Cubic Cs3LiBr4 from first principles

Cs3LiBr4 was built from LiBr (Fm-3m) by replacing 75% of the Li by Cs in an ordered pattern.

Structure relaxed by PBEsol in the program VASP. Also run on that structure: the hybrid HSE06@PBE (GPAW) and r2SCAN (VASP). Relaxed separately: LDA (GPAW).

Computing times, on virtual CPUs of a shared Intel Xeon server
Method | k-points | One run
PBEsol (VASP) | 5×5×5 | not given
LDA (GPAW) | 5×5×5 | 26 s on 2 CPUs
r2SCAN (VASP) | 5×5×5 | not given
HSE06@PBE (GPAW) | 3×3×3 | 59 s on 4 CPUs
One run is the wall time to compute the 8-atom cell from scratch, at fixed geometry with those k-points, plus any analysis of its bands, orbitals and charges, which differs between methods.

A machine-learned potential finds that this structure, once disturbed, distorts and gains at least 139 meV per atom. The formation energy's elemental references include the Br2 molecule.

data_Cs3LiBr4
_symmetry_space_group_name_H-M 'Pm-3m'
_symmetry_Int_Tables_number 221
_cell_length_a 6.99
_cell_length_b 6.99
_cell_length_c 6.99
_cell_angle_alpha 90
_cell_angle_beta 90
_cell_angle_gamma 90
loop_
_atom_site_label
_atom_site_fract_x
_atom_site_fract_y
_atom_site_fract_z
Cs1 0 0 0.5
Li1 0.5 0.5 0.5
Br1 0 0.5 0.5
Br2 0 0 0

Cs has 6 Br at 3.49 Å; Li has 6 Br at 3.49 Å.

Band gap (eV): PBEsol gives 3.47, HSE06@PBE gives 4.56, r2SCAN gives 4.18, LDA gives 3.34
Formation energy (eV/atom): PBEsol gives −1.691
Volume per atom (Å³): PBEsol gives 42.69, LDA gives 40.08
Bulk modulus (GPa): PBEsol gives 14, LDA gives 17
Harmonic-mean electron mass (m_e): PBEsol gives 0.462, r2SCAN gives 0.468, LDA gives 0.433
Mean electronic permittivity: PBEsol gives 2.73
Shear modulus (GPa): PBEsol gives 6, LDA gives 7
Debye temperature from elasticity (K): PBEsol gives 126, LDA gives 132

In PBEsol the gap is direct in this ordered cell; the valence edge is mainly Br p.

At 0 K, PBEsol finds it unstable, with imaginary vibration at the zone centre (down to 163i cm⁻¹).